Relaxed structures: NiClBr

A second layer was laid on a sheet of NiClBr, in different stackings. The atoms and the in-plane lattice relaxed, and the threefold axis kept the layers from sliding.

A sheet of NiClBr, spin-polarized, relaxed in PBE+D3(BJ) (GPAW):
3
Lattice="3.55 0 0 -1.775 3.0744 0 0 0 15.717" pbc="T T F"
Cl 0 2.05 6.496
Ni 0 0 7.767
Br 1.775 1.025 9.228

A sheet of NiClBr, two layers, parallel, Cl over Ni, spin-polarized, relaxed in PBE+D3(BJ) (GPAW) (doubtful):
6
Lattice="3.5493 0 0 -1.7747 3.0738 0 0 0 21.4638" pbc="T T F"
Cl 0 0 6.406
Ni 1.775 1.025 7.678
Br 0 2.049 9.133
Cl 1.775 1.025 12.332
Ni 0 2.049 13.596
Br 0 0 15.058

A sheet of NiClBr, two layers, turned 180°, Cl over Br, spin-polarized, relaxed in PBE+D3(BJ) (GPAW):
6
Lattice="3.547 0 0 -1.7735 3.0718 0 0 0 22.1638" pbc="T T F"
Cl 0 0 6.524
Ni 1.773 1.024 7.796
Br 0 2.048 9.255
Cl 0 2.048 12.909
Ni 1.773 1.024 14.178
Br 0 0 15.639

A sheet of NiClBr, two layers, turned 180°, Cl over Cl, spin-polarized, relaxed in PBE+D3(BJ) (GPAW):
6
Lattice="3.5497 0 0 -1.7748 3.0741 0 0 0 21.4638" pbc="T T F"
Cl 0 0 6.41
Ni 1.775 1.025 7.682
Br 0 2.049 9.137
Cl 0 0 12.328
Ni 0 2.049 13.592
Br 1.775 1.025 15.053

A sheet of NiClBr, two layers, turned 180°, Cl over Ni, spin-polarized, relaxed in PBE+D3(BJ) (GPAW):
6
Lattice="3.5498 0 0 -1.7749 3.0742 0 0 0 21.4638" pbc="T T F"
Cl 0 0 6.417
Ni 1.775 1.025 7.69
Br 0 2.049 9.144
Cl 1.775 1.025 12.321
Ni 0 0 13.584
Br 0 2.049 15.046
